Relaxed structures: InP

The amount of W in InP was varied, by putting it in place of one In atom in cells of 32, 16 and 8 atoms. In each cell the atoms and the lattice relaxed.

W substituting for In in InP (Fm-3m), 6.25% W, relaxed in r2SCAN (our DFT code):
{"group": "R3m", "cell": {"a": 15.542, "c": 9.489}, "sites": [["In", "9b", 0.0012, 0.5006, 0.9969], ["In", "9b", 0.0838, 0.1676, 0.668], ["In", "9b", 0.1634, 0.0817, 0.3324], ["In", "18c", 0.0015, 0.2522, 0.009], ["P", "3a", 0, 0, 0.5208], ["P", "9b", 0.0068, 0.5034, 0.4987], ["P", "9b", 0.0721, 0.1443, 0.1485], ["P", "9b", 0.1607, 0.0804, 0.8543], ["P", "18c", 0.0853, 0.4186, 0.1622], ["W", "3a", 0, 0, 0.9564]]}

W substituting for In in InP (Fm-3m), 6.25% W, relaxed in PBEsol (our DFT code):
{"group": "R3m", "cell": {"a": 15.484, "c": 9.359}, "sites": [["In", "9b", 0.0041, 0.502, 0.0003], ["In", "9b", 0.0811, 0.1621, 0.6682], ["In", "9b", 0.1658, 0.0829, 0.3249], ["In", "18c", 0.0812, 0.4134, 0.6536], ["P", "3a", 0, 0, 0.4812], ["P", "9b", 0.0833, 0.1667, 0.1447], ["P", "9b", 0.1361, 0.0681, 0.8643], ["P", "9b", 0.1696, 0.3392, 0.8287], ["P", "18c", 0.0876, 0.4194, 0.1706], ["W", "3a", 0, 0, 0.0587]]}

W substituting for In in InP (Fm-3m), 6.25% W, relaxed in HSE06 (our DFT code):
{"group": "R3m", "cell": {"a": 15.526, "c": 9.462}, "sites": [["In", "9b", 0.0835, 0.167, 0.6697], ["In", "9b", 0.1623, 0.0811, 0.331], ["In", "9b", 0.1693, 0.3387, 0.3356], ["In", "18c", 0.0032, 0.2522, 0.0144], ["P", "3a", 0, 0, 0.5247], ["P", "9b", 0.0088, 0.5044, 0.4966], ["P", "9b", 0.0692, 0.1385, 0.1416], ["P", "9b", 0.1634, 0.0817, 0.8559], ["P", "18c", 0.0001, 0.2464, 0.4917], ["W", "3a", 0, 0, 0.948]]}

W substituting for In in InP (Fm-3m), 12.5% W, relaxed in r2SCAN (our DFT code):
{"group": "R3m", "cell": {"a": 7.77, "c": 18.887}, "sites": [["In", "3a", 0, 0, 0.5074], ["In", "9b", 0.0068, 0.5034, 0.4989], ["In", "9b", 0.1682, 0.3365, 0.3262], ["P", "3a", 0, 0, 0.2426], ["P", "3a", 0, 0, 0.7494], ["P", "9b", 0.0091, 0.5046, 0.742], ["P", "9b", 0.1885, 0.3769, 0.5941], ["W", "3a", 0, 0, 0.0235]]}

W substituting for In in InP (Fm-3m), 12.5% W, relaxed in PBEsol (our DFT code):
{"group": "R3m", "cell": {"a": 7.742, "c": 18.56}, "sites": [["In", "3a", 0, 0, 0.4925], ["In", "9b", 0.0035, 0.5017, 0.0095], ["In", "9b", 0.1696, 0.3393, 0.837], ["P", "3a", 0, 0, 0.253], ["P", "3a", 0, 0, 0.759], ["P", "9b", 0.0594, 0.5297, 0.7359], ["P", "9b", 0.1671, 0.3343, 0.591], ["W", "3a", 0, 0, 0.9716]]}

W substituting for In in InP (Fm-3m), 12.5% W, relaxed in HSE06 (our DFT code):
{"group": "R3m", "cell": {"a": 7.775, "c": 18.777}, "sites": [["In", "3a", 0, 0, 0.4947], ["In", "9b", 0.0064, 0.5032, 0.0103], ["In", "9b", 0.1704, 0.3408, 0.8355], ["P", "3a", 0, 0, 0.2502], ["P", "3a", 0, 0, 0.7595], ["P", "9b", 0.0549, 0.5274, 0.7357], ["P", "9b", 0.1689, 0.3377, 0.5923], ["W", "3a", 0, 0, 0.971]]}

W substituting for In in InP (Fm-3m), 25% W, relaxed in r2SCAN (our DFT code):
{"group": "R3m", "cell": {"a": 7.648, "c": 9.421}, "sites": [["In", "9b", 0.0022, 0.5011, 0.9883], ["P", "3a", 0, 0, 0.493], ["P", "9b", 0.0303, 0.5151, 0.5093], ["W", "3a", 0, 0, 0.9798]]}

W substituting for In in InP (Fm-3m), 25% W, relaxed in PBEsol (our DFT code):
{"group": "R3m", "cell": {"a": 7.586, "c": 9.224}, "sites": [["In", "9b", 0.1689, 0.3379, 0.3477], ["P", "3a", 0, 0, 0.5065], ["P", "9b", 0.1843, 0.3687, 0.8225], ["W", "3a", 0, 0, 0.0037]]}

W substituting for In in InP (Fm-3m), 25% W, relaxed in WC (GPAW):
{"group": "R3m", "cell": {"a": 7.585, "c": 9.243}, "sites": [["In", "9b", 0.1686, 0.3373, 0.347], ["P", "3a", 0, 0, 0.5065], ["P", "9b", 0.1833, 0.3667, 0.8229], ["W", "3a", 0, 0, 0.0047]]}

W substituting for In in InP (Fm-3m), 25% W, relaxed in HSE06 (our DFT code):
{"group": "R3m", "cell": {"a": 7.628, "c": 9.34}, "sites": [["In", "9b", 0.1685, 0.337, 0.3468], ["P", "3a", 0, 0, 0.5062], ["P", "9b", 0.1846, 0.3693, 0.821], ["W", "3a", 0, 0, 0.0109]]}
